Orthorhombic AgSn2Bi from first principles

The starting structure is a calculated one from the Alexandria database (agm003621635).

How was it computed?
The geometry is from PBEsol (our DFT code, 420 eV cutoff) under symmetry constraints. Single-point runs followed with the hybrid HSE06 (our DFT code). Values from the machine-learned potential PET-OMat-S and r2SCAN (our DFT code) follow a separate relaxation.

Computing times, on virtual CPUs of a shared AMD EPYC server
Method | k-points | One run
PBEsol (our DFT code) | 9×9×4 | 1.7 min on 1 CPU
r2SCAN-L (VASP) | 9×9×4 | not given
r2SCAN (our DFT code) | 9×9×4 | 61 s on 1 CPU
HSE06 (our DFT code) | 9×9×4 | 93 s on 12 CPUs
PET-OMat-S | n/a | under 1 s on 1 CPU
One run is the wall time to compute the 8-atom cell from scratch, at fixed geometry with those k-points, plus any analysis of its bands, orbitals and charges, which differs between methods.

HSE06 tends to make a metal's bands too wide and its moments too large, so a GGA is often nearer to measurement. The density of states is a broadened average over interpolated bands, and can be 20% or more from the value at the Fermi level itself.

Where are the atoms?
The crystal is orthorhombic, Cmcm (No. 63), with a = 4.194 Å, b = 11.103 Å, c = 8.592 Å. Its sites are Ag 4c (0, 0.2142, 1/4); Sn 8f (0, 0.6363, 0.034); Bi 4c (0, 0.0659, 3/4).

What does the calculation predict?
Formation energy (eV/atom): PBEsol gives 0.012, PET-OMat-S gives 0.053, r2SCAN gives 0.161
Volume per atom (Å³): PBEsol gives 25.01, PET-OMat-S gives 26.59, r2SCAN gives 25.98
Bulk modulus (GPa): PBEsol gives 64
Density of states at E_F (states/eV per atom): PBEsol gives 0.47, HSE06 gives 0.40, r2SCAN gives 0.43
Shear modulus (GPa): PBEsol gives 11
Debye temperature from elasticity (K): PBEsol gives 126
Highest phonon at Γ (cm⁻¹): PBEsol gives 125, PET-OMat-S gives 111, r2SCAN gives 112

It has no band gap in PBEsol, and the states at the Fermi level are mainly Sn p and Bi p. It has none in HSE06 either.

What is known of its stability?
At 0 K, PBEsol finds no imaginary vibration at the zone centre, though r2SCAN finds almost no stiffness against one strain.